Trigonal Ga6Al2PAs7 from first principles

The starting structure is that of GaAs (P6_3mc), with 1/4 of the Ga replaced by Al and 1/8 of the As replaced by P in one ordered arrangement.

VASP relaxed the cell in PBEsol, with PBE PAW potentials (Al, P, Ga_d, As), a 520 eV cutoff, Gaussian smearing of 0.02 eV. That geometry also served for r2SCAN (VASP). A copy was also relaxed with the machine-learned potential MACE-MPA-0.

Computing times, on virtual CPUs of a shared server
Method | k-points | One run
PBEsol (VASP) | 7×7×1 | 5.1 min on 1 CPU
r2SCAN (VASP) | 7×7×1 | 30 min on 2 CPUs
MACE-MPA-0 | n/a | under 1 s on 1 CPU
One run is the wall time to compute the 16-atom cell from scratch, at fixed geometry with those k-points, plus any analysis of its bands, orbitals and charges, which differs between methods.

The formation energy's elemental references include orthorhombic P.

The crystal is trigonal (P3m1). Its primitive cell in extended XYZ format, in Å:
16
Lattice="3.977 0 0 -1.9885 -3.4442 0 0 0 -26.1927" pbc="T T T"
Al 0 -2.296 -16.409
Al 1.989 -1.148 -26.119
P 1.989 -1.148 -23.739
Ga 1.989 -1.148 -19.7
Ga 0 -2.296 -22.997
Ga 1.989 -1.148 -13.099
Ga 1.989 -1.148 -6.515
Ga 0 -2.296 -9.809
Ga 0 -2.296 -3.221
As 0 -2.296 -20.535
As 1.989 -1.148 -17.243
As 0 -2.296 -13.941
As 1.989 -1.148 -10.642
As 0 -2.296 -7.35
As 1.989 -1.148 -4.057
As 0 -2.296 -0.765

At 0 K, MACE-MPA-0 finds no imaginary vibration in a supercell of 64 atoms.

Property | Method and value
Band gap (eV) | PBEsol gives 0.62, r2SCAN gives 1.10
Formation energy (eV/atom) | PBEsol gives −0.341, MACE-MPA-0 gives −0.393
Volume per atom (Å³) | PBEsol gives 22.42, MACE-MPA-0 gives 23.29
Bulk modulus (GPa) | MACE-MPA-0 gives 72
Harmonic-mean electron mass (m_e) | PBEsol gives 0.069

In PBEsol the gap is direct; the valence edge is mainly As p.